Relaxed structures: Kr

Biaxial strain was applied to pure Kr in the (111) plane. Positive strain is tensile. The atoms and the rest of the lattice relaxed, so that the only stress is the imposed one.

Kr (Fm-3m), +1% biaxial strain in the (111) plane, relaxed in HSE06+D3 (VASP):
{"group": "R-3m", "cell": {"a": 4.295, "c": 10.396}, "sites": [["Kr", "3a", 0, 0, 0]]}

Kr (Fm-3m), +1% biaxial strain in the (111) plane, relaxed in rVV10 (VASP):
{"group": "R-3m", "cell": {"a": 3.946, "c": 9.519}, "sites": [["Kr", "3a", 0, 0, 0]]}

Kr (Fm-3m), +1% biaxial strain in the (111) plane, relaxed in r2SCAN+D3(BJ) (our DFT code):
{"group": "R-3m", "cell": {"a": 4.072, "c": 9.831}, "sites": [["Kr", "3a", 0, 0, 0]]}

Kr (Fm-3m), +2% biaxial strain in the (111) plane, relaxed in HSE06+D3 (VASP):
{"group": "R-3m", "cell": {"a": 4.338, "c": 10.349}, "sites": [["Kr", "3a", 0, 0, 0]]}

Kr (Fm-3m), +2% biaxial strain in the (111) plane, relaxed in rVV10 (VASP):
{"group": "R-3m", "cell": {"a": 3.985, "c": 9.469}, "sites": [["Kr", "3a", 0, 0, 0]]}

Kr (Fm-3m), +2% biaxial strain in the (111) plane, relaxed in r2SCAN+D3(BJ) (our DFT code):
{"group": "R-3m", "cell": {"a": 4.112, "c": 9.786}, "sites": [["Kr", "3a", 0, 0, 0]]}

Kr (Fm-3m), +3% biaxial strain in the (111) plane, relaxed in HSE06+D3 (VASP):
{"group": "R-3m", "cell": {"a": 4.38, "c": 10.3}, "sites": [["Kr", "3a", 0, 0, 0]]}

Kr (Fm-3m), +3% biaxial strain in the (111) plane, relaxed in rVV10 (VASP):
{"group": "R-3m", "cell": {"a": 4.024, "c": 9.415}, "sites": [["Kr", "3a", 0, 0, 0]]}

Kr (Fm-3m), +3% biaxial strain in the (111) plane, relaxed in r2SCAN+D3(BJ) (our DFT code):
{"group": "R-3m", "cell": {"a": 4.152, "c": 9.741}, "sites": [["Kr", "3a", 0, 0, 0]]}

Kr (Fm-3m), +3% biaxial strain in the (111) plane, other dimensions held, relaxed in HSE06+D3 (VASP):
{"group": "R-3m", "cell": {"a": 4.38, "c": 10.417}, "sites": [["Kr", "3a", 0, 0, 0]]}

Kr (Fm-3m), +3% biaxial strain in the (111) plane, other dimensions held, relaxed in rVV10 (VASP):
{"group": "R-3m", "cell": {"a": 4.024, "c": 9.571}, "sites": [["Kr", "3a", 0, 0, 0]]}

Kr (Fm-3m), +3% biaxial strain in the (111) plane, other dimensions held, relaxed in r2SCAN+D3(BJ) (our DFT code):
{"group": "R-3m", "cell": {"a": 4.152, "c": 9.874}, "sites": [["Kr", "3a", 0, 0, 0]]}
